Computed properties of CaPbZn2O2S2 (P3m1)

CaPbZn2O2S2 was derived from SrPbZn2O2S2 (P3m1) by replacing Sr by Ca.

The geometry is from rev-vdW-DF2 (VASP, 520 eV cutoff) under symmetry constraints. Single-point runs followed with the hybrid HSE06 (VASP). Values from LDA+U (Quantum ESPRESSO; U = 6 eV on Zn 3d with atomic projectors) follow a separate relaxation.

Computing times, on virtual CPUs of a shared Intel Xeon server
Method | k-points | One run
rev-vdW-DF2 (VASP) | 8×8×2 | not given
LDA+U (Quantum ESPRESSO) | 8×8×2 | 1.9 min on 4 CPUs
r2SCAN+rVV10 (VASP) | 8×8×2 | not given
B3LYP (VASP) | 4×4×1 | not given
HSE06 (VASP) | 4×4×1 | not given
One run is the wall time to compute the 8-atom cell from scratch, at fixed geometry with those k-points, plus any analysis of its bands, orbitals and charges, which differs between methods.

Spin-orbit coupling is left out of the properties listed below, though the crystal holds Pb. The formation energy's elemental references include the S8 molecule.

{"space_group": "P3m1 (No. 156)", "abc_angstrom": [3.788, 3.788, 11.845], "angles": [90, 90, 120], "sites": [["O", "1a", 0, 0, 0.055], ["O", "1a", 0, 0, 0.578], ["S", "1b", 0.3333, 0.6667, 0.2936], ["S", "1c", 0.6667, 0.3333, 0.8183], ["Zn", "1a", 0, 0, 0.2177], ["Zn", "1a", 0, 0, 0.7423], ["Ca", "1b", 0.3333, 0.6667, 0.0007], ["Pb", "1c", 0.6667, 0.3333, 0.4935]]}

At 0 K, rev-vdW-DF2 finds no imaginary vibration at the zone centre.

Property | Method and value
Band gap (eV) | rev-vdW-DF2 gives 2.26, HSE06 gives 3.40
Formation energy (eV/atom) | rev-vdW-DF2 gives −1.554
Volume per atom (Å³) | rev-vdW-DF2 gives 18.40, LDA+U gives 17.31
Bulk modulus (GPa) | rev-vdW-DF2 gives 72
Harmonic-mean electron mass (m_e) | rev-vdW-DF2 gives 0.285

In rev-vdW-DF2 the gap is direct; the valence edge is mainly S p.